Trigonal VMo2CrN4 from first principles

The starting structure is that of MoN (P6_3/mmc), with 1/4 of the Mo replaced by V and 1/4 of the Mo replaced by Cr in one ordered arrangement.

Method
r2SCAN: meta-GGA DFT (our DFT code), gave the structure
HSE06: hybrid DFT (our DFT code), at the r2SCAN geometry
PBEsol: plane-wave DFT (our DFT code), relaxed for itself

Computing times, on virtual CPUs of a shared AMD EPYC server
Method | k-points | One run
r2SCAN (our DFT code) | 16×16×4 | 84 s on 1 CPU
r2SCAN (VASP) | 16×16×4 | not given
PBEsol (our DFT code) | 16×16×4 | 52 s on 1 CPU
r2SCAN+rVV10 (our DFT code) | 16×16×4 | 60 s on 1 CPU
HSE06 (our DFT code) | 15×15×4 | 94 s on 8 CPUs
PBEsol+DMFT (w2dynamics) | 14×14×4 | not given
One run is the wall time to compute the 8-atom cell from scratch, at fixed geometry with those k-points, plus any analysis of its bands, orbitals and charges, which differs between methods. DMFT's k-points and times are for primitive cells, which can have fewer atoms, and one run covers its bands and all the iterations of its loop.

The properties listed below are for a state with no moment on Cr. HSE06 tends to make a metal's bands too wide and its moments too large, so a GGA is often nearer to measurement. The density of states is a broadened average over interpolated bands, and can be 20% or more from the value at the Fermi level itself.

Structure
data_VMo2CrN4
_symmetry_space_group_name_H-M 'P3m1'
_symmetry_Int_Tables_number 156
_cell_length_a 2.79
_cell_length_b 2.79
_cell_length_c 10.861
_cell_angle_alpha 90
_cell_angle_beta 90
_cell_angle_gamma 120
loop_
_atom_site_label
_atom_site_fract_x
_atom_site_fract_y
_atom_site_fract_z
N1 0.3333 0.6667 0.6332
N2 0.6667 0.3333 0.3595
N3 0.6667 0.3333 0.1224
N4 0.3333 0.6667 0.8873
V1 0 0 0.2399
Cr1 0 0 0.0054
Mo1 0 0 0.7595
Mo2 0 0 0.4927

Stability
At 0 K, PBEsol finds no imaginary vibration at the zone centre.

Properties
Property | r2SCAN | HSE06 | PBEsol
Formation energy (eV/atom) | −0.707 | n/a | −0.806
Volume per atom (Å³) | 9.15 | n/a | 8.99
Bulk modulus (GPa) | n/a | n/a | 373
Density of states at E_F (states/eV per atom) | 0.40 | 0.32 | 0.41
Shear modulus (GPa) | n/a | n/a | 255

It has no band gap in r2SCAN, and the states at the Fermi level are mainly Cr d and Mo d. It has none in HSE06 either. The machine-learned potential MACE-MPA-0 disagrees on the shear modulus, giving 163 GPa. Dynamical mean-field theory (PBEsol+DMFT in w2dynamics; U = 5.7 eV and J = 0.7 eV on Cr d; U = 3.7 eV and J = 0.53 eV on Mo d; U = 5.8 eV and J = 0.64 eV on V d; a static U of 6 eV on N p) describes the paramagnet at 600 K. Such results depend on U and J, and some true Mott insulators stay metals. The paramagnet is a Fermi liquid. It has a mass enhancement of 1.5 and unscreened d moments of up to 0.7 μB.